Computed properties of NbNi6Al (P-6m2)

This crystal was built from NbNi6Ga (P-6m2) by replacing Ga by Al.

Structure relaxed by r2SCAN in our DFT code. Also run on that structure: the hybrid HSE06 (our DFT code). Relaxed separately: PBEsol (our DFT code) and the machine-learned potential SevenNet-l3i5.

Computing times, on virtual CPUs of a shared AMD EPYC server
Method | k-points | One run
r2SCAN (our DFT code) | 8×8×9 | 69 s on 1 CPU
PBEsol (our DFT code) | 8×8×9 | 51 s on 1 CPU
SCAN+rVV10 (VASP) | 8×8×9 | not given
r2SCAN+rVV10 (VASP) | 8×8×9 | not given
HSE06 (our DFT code) | 7×7×7 | 57 s on 6 CPUs
SevenNet-l3i5 | n/a | under 1 s on 1 CPU
One run is the wall time to compute the 8-atom cell from scratch, at fixed geometry with those k-points, plus any analysis of its bands, orbitals and charges, which differs between methods.

The properties listed below are for a state with no moment on Ni. HSE06 tends to make a metal's bands too wide and its moments too large, so a GGA is often nearer to measurement. The density of states is a broadened average over interpolated bands, and can be 20% or more from the value at the Fermi level itself.

Formation energy (eV/atom): r2SCAN gives −0.322, PBEsol gives −0.369, SevenNet-l3i5 gives −0.355
Volume per atom (Å³): r2SCAN gives 11.50, PBEsol gives 11.41, SevenNet-l3i5 gives 11.84
Bulk modulus (GPa): PBEsol gives 220, SevenNet-l3i5 gives 220
Density of states at E_F (states/eV per atom): r2SCAN gives 0.41, HSE06 gives 0.20, PBEsol gives 0.42
Shear modulus (GPa): PBEsol gives 91, SevenNet-l3i5 gives 59
Debye temperature from elasticity (K): PBEsol gives 483, SevenNet-l3i5 gives 393
Highest phonon at Γ (cm⁻¹): PBEsol gives 320, SevenNet-l3i5 gives 292

It has no band gap in r2SCAN, and the states at the Fermi level are mainly Ni d. It has none in HSE06 either.

At 0 K, r2SCAN finds no imaginary vibration in a supercell of 96 atoms.

The crystal is hexagonal (P-6m2). Its primitive cell in extended XYZ format, in Å:
8
Lattice="5.0698 0 0 -2.5349 4.3906 0 0 0 4.133" pbc="T T T"
Ni 1.295 2.179 0
Ni 3.775 2.179 0
Ni 2.535 0.032 0
Ni 3.756 0.758 2.067
Ni 1.313 0.758 2.067
Ni 2.535 2.874 2.067
Al 0 2.927 2.067
Nb 0 0 0